Relaxed structures: MoWTe2Se2

The amount of As in MoWTe2Se2 was varied, by putting it in place of one Se atom (next to 3 W) in cells of 24 and 12 atoms. In each cell the atoms and the lattice relaxed.

As substituting for Se (next to 3 W) in MoWTe2Se2 (P3m1), 12.5% As, relaxed in rev-vdW-DF2 (VASP):
{"group": "P3m1", "cell": {"a": 6.863, "c": 13.299}, "sites": [["As", "1a", 0, 0, 0.8799], ["Mo", "1a", 0, 0, 0.2545], ["Mo", "3d", 0.5001, 0.0003, 0.2542], ["Se", "1b", "1/3", "2/3", 0.3755], ["Se", "3d", 0.3335, 0.1667, 0.3758], ["Se", "3d", 0.5003, 0.0006, 0.8798], ["Te", "1a", 0, 0, 0.6178], ["Te", "1b", "1/3", "2/3", 0.114], ["Te", "3d", 0.001, 0.5005, 0.6172], ["Te", "3d", 0.3323, 0.1661, 0.1136], ["W", "1b", "1/3", "2/3", 0.7589], ["W", "3d", 0.3328, 0.1664, 0.7591]]}

As substituting for Se (next to 3 W) in MoWTe2Se2 (P3m1), 25% As, relaxed in rev-vdW-DF2 (VASP):
12
Lattice="3.4185 0 0 -1.7093 2.9605 0 0 0 26.7733" pbc="T T T"
Te 0 1.974 1.578
Mo 1.709 0.987 3.452
Se 0 1.974 5.075
Te 1.709 0.987 8.334
W 0 1.974 10.245
As 1.709 0.987 11.871
Te 0 1.974 14.86
Mo 1.709 0.987 16.744
Se 0 1.974 18.359
Te 1.709 0.987 21.575
W 0 1.974 23.459
Se 1.709 0.987 25.089
